Relaxed structures: AlSb

In AlSb, every Al atom was replaced by B, Sc or Ga. Each began in the structure of AlSb, and the atoms and the lattice relaxed within its symmetry.

BSb (P63mc), relaxed in PBE (VASP):
{"group": "P6_3mc", "cell": {"a": 3.718, "c": 6.132}, "sites": [["B", "2b", "1/3", "2/3", 0.0028], ["Sb", "2b", "1/3", "2/3", 0.3772]]}

ScSb (P63/mmc), relaxed in PBE (VASP):
{"group": "P6_3/mmc", "cell": {"a": 5.024, "c": 5.805}, "sites": [["Sb", "2c", "1/3", "2/3", 0.25], ["Sc", "2d", "1/3", "2/3", 0.75]]}

GaSb (P63mc), held on the lattice of AlSb, relaxed in PBE (VASP):
{"group": "P6_3mc", "cell": {"a": 4.395, "c": 7.232}, "sites": [["Ga", "2b", "1/3", "2/3", 0.0028], ["Sb", "2b", "1/3", "2/3", 0.3772]]}
